Computed properties of CdZrO2Se (P4/mmm)

This crystal was derived from CdTiO2S (P4/mmm; itself made from CdTiO3 by substitution) by replacing S by Se, then replacing Ti by Zr.

Quantum ESPRESSO relaxed the cell in PBEsol, with GBRV 1.5 ultrasoft PBEsol pseudopotentials, cutoffs of 60 Ry for the orbitals and 480 Ry for the density, and Gaussian smearing of 0.1 eV. A copy was also relaxed with the machine-learned potential PET-OMat-S.

Computing times, on virtual CPUs of a shared server
Method | k-points | One run
PBEsol (Quantum ESPRESSO) | 9×9×7 | 2.1 min on 2 CPUs
PET-OMat-S | n/a | under 1 s on 1 CPU
One run is the wall time to compute the 5-atom cell from scratch, at fixed geometry with those k-points, plus any analysis of its bands, orbitals and charges, which differs between methods.

A machine-learned potential finds that this structure, once disturbed, distorts and gains at least 162 meV per atom. The density of states is a broadened average over interpolated bands, and can be 20% or more from the value at the Fermi level itself.

data_CdZrO2Se
_symmetry_space_group_name_H-M 'P4/mmm'
_symmetry_Int_Tables_number 123
_cell_length_a 4.013
_cell_length_b 4.013
_cell_length_c 5.598
_cell_angle_alpha 90
_cell_angle_beta 90
_cell_angle_gamma 90
loop_
_atom_site_label
_atom_site_fract_x
_atom_site_fract_y
_atom_site_fract_z
O1 0 0.5 0.5
Se1 0.5 0.5 0
Zr1 0.5 0.5 0.5
Cd1 0 0 0

Method | Formation energy (eV/atom) | Volume per atom (Å³) | Bulk modulus (GPa) | Density of states at E_F (states/eV per atom)
PBEsol | −1.791 | 18.03 | n/a | 0.23
PET-OMat-S | n/a | 18.84 | 90 | n/a

It has no band gap in PBEsol, and the states at the Fermi level are mainly O p.

At 0 K, PET-OMat-S finds it unstable, with imaginary vibration at the zone centre (down to 243i cm⁻¹).